Crystal record: Ti3W4 (Fmmm)

The starting structure is that of W (Im-3m), with 3/7 of the W replaced by Ti in one ordered arrangement.

Method
VASP relaxed the cell in PBE, with PBE PAW potentials (Ti_sv, W_sv), a 450 eV cutoff, Gaussian smearing of 0.1 eV. A copy was also relaxed with the machine-learned potential PET-MAD-S 1.6.

Computing times, on virtual CPUs of a shared server
Method | k-points | One run
PBE (VASP) | 13×13×13 | 2 min on 12 CPUs
r2SCAN+rVV10 (VASP) | 13×13×13 | 6.9 min on 16 CPUs
PET-MAD-S 1.6 | n/a | under 1 s on 1 CPU
One run is the wall time to compute the 7-atom cell from scratch, at fixed geometry with those k-points, plus any analysis of its bands, orbitals and charges, which differs between methods.

The density of states is a broadened average over interpolated bands, and can be 20% or more from the value at the Fermi level itself. The k-mesh alone can make changes of about 3% in the density of states, so its trend here is hardly resolved.

Structure
The crystal is orthorhombic (Fmmm). Its primitive cell in POSCAR format:
Ti3W4
1.0
0 2.277 -1.5834
0 2.277 1.5834
15.9034 0 -1.5834
Ti W
3 4
Direct
0 0 0
0.711 0.289 0.5781
0.289 0.711 0.4219
0.4289 0.5711 0.1422
0.5711 0.4289 0.8578
0.1408 0.8592 0.7185
0.8592 0.1408 0.2815

Stability
At 0 K, PET-MAD-S 1.6 finds a vibration that is very soft or unstable.

Properties
Property | Method and value
Formation energy (eV/atom) | PBE gives 0.003, PET-MAD-S 1.6 gives −0.042
Volume per atom (Å³) | PBE gives 16.38, PET-MAD-S 1.6 gives 16.29
Density of states at E_F (states/eV per atom) | PBE gives 1.21

It has no band gap in PBE, and the states at the Fermi level are mainly Ti d and W d.